Relaxed structures: Ta3Mo3Al2C4

In Ta3Mo3Al2C4, every Ta atom was replaced by V, Nb or W. Each began in the structure of Ta3Mo3Al2C4, and the atoms and the lattice relaxed within its symmetry.

Ta3Mo3Al2C4 (P3m1), relaxed in PBEsol:
{"group": "P3m1", "cell": {"a": 3.053, "c": 18.826}, "sites": [["Al", "1a", 0, 0, 0.2491], ["Al", "1a", 0, 0, 0.7543], ["C", "1b", "1/3", "2/3", 0.5696], ["C", "1b", "1/3", "2/3", 0.9284], ["C", "1c", "2/3", "1/3", 0.0655], ["C", "1c", "2/3", "1/3", 0.4333], ["Mo", "1a", 0, 0, 0.5014], ["Mo", "1a", 0, 0, 0.9982], ["Mo", "1c", "2/3", "1/3", 0.8682], ["Ta", "1b", "1/3", "2/3", 0.1293], ["Ta", "1b", "1/3", "2/3", 0.3685], ["Ta", "1c", "2/3", "1/3", 0.6342]]}

Ta3Mo3Al2C4 (P3m1), relaxed in r2SCAN:
{"group": "P3m1", "cell": {"a": 3.068, "c": 18.919}, "sites": [["Al", "1a", 0, 0, 0.2491], ["Al", "1a", 0, 0, 0.7541], ["C", "1b", "1/3", "2/3", 0.5699], ["C", "1b", "1/3", "2/3", 0.9282], ["C", "1c", "2/3", "1/3", 0.0661], ["C", "1c", "2/3", "1/3", 0.4329], ["Mo", "1a", 0, 0, 0.5014], ["Mo", "1a", 0, 0, 0.9983], ["Mo", "1c", "2/3", "1/3", 0.8678], ["Ta", "1b", "1/3", "2/3", 0.1295], ["Ta", "1b", "1/3", "2/3", 0.3682], ["Ta", "1c", "2/3", "1/3", 0.6344]]}

V3Mo3Al2C4 (P3m1), relaxed in PBEsol:
{"group": "P3m1", "cell": {"a": 2.961, "c": 18.22}, "sites": [["Al", "1a", 0, 0, 0.2512], ["Al", "1a", 0, 0, 0.745], ["C", "1b", "1/3", "2/3", 0.5711], ["C", "1b", "1/3", "2/3", 0.9323], ["C", "1c", "2/3", "1/3", 0.0781], ["C", "1c", "2/3", "1/3", 0.4251], ["Mo", "1a", 0, 0, 0.006], ["Mo", "1a", 0, 0, 0.4981], ["Mo", "1c", "2/3", "1/3", 0.8651], ["V", "1b", "1/3", "2/3", 0.1317], ["V", "1b", "1/3", "2/3", 0.3689], ["V", "1c", "2/3", "1/3", 0.6272]]}

V3Mo3Al2C4 (P3m1), relaxed in r2SCAN:
{"group": "P3m1", "cell": {"a": 2.975, "c": 18.343}, "sites": [["Al", "1a", 0, 0, 0.2513], ["Al", "1a", 0, 0, 0.7451], ["C", "1b", "1/3", "2/3", 0.5715], ["C", "1b", "1/3", "2/3", 0.9323], ["C", "1c", "2/3", "1/3", 0.0785], ["C", "1c", "2/3", "1/3", 0.4248], ["Mo", "1a", 0, 0, 0.0059], ["Mo", "1a", 0, 0, 0.4982], ["Mo", "1c", "2/3", "1/3", 0.8647], ["V", "1b", "1/3", "2/3", 0.1316], ["V", "1b", "1/3", "2/3", 0.3691], ["V", "1c", "2/3", "1/3", 0.6271]]}

Nb3Mo3Al2C4 (P3m1), relaxed in PBEsol:
{"group": "P3m1", "cell": {"a": 3.058, "c": 18.849}, "sites": [["Al", "1a", 0, 0, 0.2491], ["Al", "1a", 0, 0, 0.7543], ["C", "1b", "1/3", "2/3", 0.5693], ["C", "1b", "1/3", "2/3", 0.9285], ["C", "1c", "2/3", "1/3", 0.0648], ["C", "1c", "2/3", "1/3", 0.434], ["Mo", "1a", 0, 0, 0.5016], ["Mo", "1a", 0, 0, 0.9981], ["Mo", "1c", "2/3", "1/3", 0.8684], ["Nb", "1b", "1/3", "2/3", 0.1286], ["Nb", "1b", "1/3", "2/3", 0.3693], ["Nb", "1c", "2/3", "1/3", 0.6341]]}

Nb3Mo3Al2C4 (P3m1), relaxed in r2SCAN:
{"group": "P3m1", "cell": {"a": 3.076, "c": 18.963}, "sites": [["Al", "1a", 0, 0, 0.2491], ["Al", "1a", 0, 0, 0.7544], ["C", "1b", "1/3", "2/3", 0.5694], ["C", "1b", "1/3", "2/3", 0.9283], ["C", "1c", "2/3", "1/3", 0.0649], ["C", "1c", "2/3", "1/3", 0.4339], ["Mo", "1a", 0, 0, 0.5016], ["Mo", "1a", 0, 0, 0.998], ["Mo", "1c", "2/3", "1/3", 0.8682], ["Nb", "1b", "1/3", "2/3", 0.1288], ["Nb", "1b", "1/3", "2/3", 0.3691], ["Nb", "1c", "2/3", "1/3", 0.6344]]}

W3Mo3Al2C4 (P3m1), relaxed in r2SCAN:
{"group": "P3m1", "cell": {"a": 3.026, "c": 18.725}, "sites": [["Al", "1a", 0, 0, 0.2498], ["Al", "1a", 0, 0, 0.7507], ["C", "1b", "1/3", "2/3", 0.5712], ["C", "1b", "1/3", "2/3", 0.929], ["C", "1c", "2/3", "1/3", 0.0705], ["C", "1c", "2/3", "1/3", 0.4288], ["Mo", "1a", 0, 0, 0.4998], ["Mo", "1a", 0, 0, 0.9985], ["Mo", "1c", "2/3", "1/3", 0.8684], ["W", "1b", "1/3", "2/3", 0.1327], ["W", "1b", "1/3", "2/3", 0.3671], ["W", "1c", "2/3", "1/3", 0.6335]]}

V3Mo3Al2C4 (P3m1), held on the lattice of Ta3Mo3Al2C4, relaxed in PBEsol:
{"group": "P3m1", "cell": {"a": 3.053, "c": 18.826}, "sites": [["Al", "1a", 0, 0, 0.2514], ["Al", "1a", 0, 0, 0.7468], ["C", "1b", "1/3", "2/3", 0.5703], ["C", "1b", "1/3", "2/3", 0.9327], ["C", "1c", "2/3", "1/3", 0.0751], ["C", "1c", "2/3", "1/3", 0.4274], ["Mo", "1a", 0, 0, 0.0046], ["Mo", "1a", 0, 0, 0.4989], ["Mo", "1c", "2/3", "1/3", 0.8686], ["V", "1b", "1/3", "2/3", 0.1266], ["V", "1b", "1/3", "2/3", 0.3738], ["V", "1c", "2/3", "1/3", 0.6237]]}

V3Mo3Al2C4 (P3m1), held on the lattice of Ta3Mo3Al2C4, relaxed in r2SCAN:
{"group": "P3m1", "cell": {"a": 3.067, "c": 18.926}, "sites": [["Al", "1a", 0, 0, 0.2515], ["Al", "1a", 0, 0, 0.7469], ["C", "1b", "1/3", "2/3", 0.5709], ["C", "1b", "1/3", "2/3", 0.9326], ["C", "1c", "2/3", "1/3", 0.0757], ["C", "1c", "2/3", "1/3", 0.4268], ["Mo", "1a", 0, 0, 0.0045], ["Mo", "1a", 0, 0, 0.4989], ["Mo", "1c", "2/3", "1/3", 0.868], ["V", "1b", "1/3", "2/3", 0.1267], ["V", "1b", "1/3", "2/3", 0.3737], ["V", "1c", "2/3", "1/3", 0.6237]]}
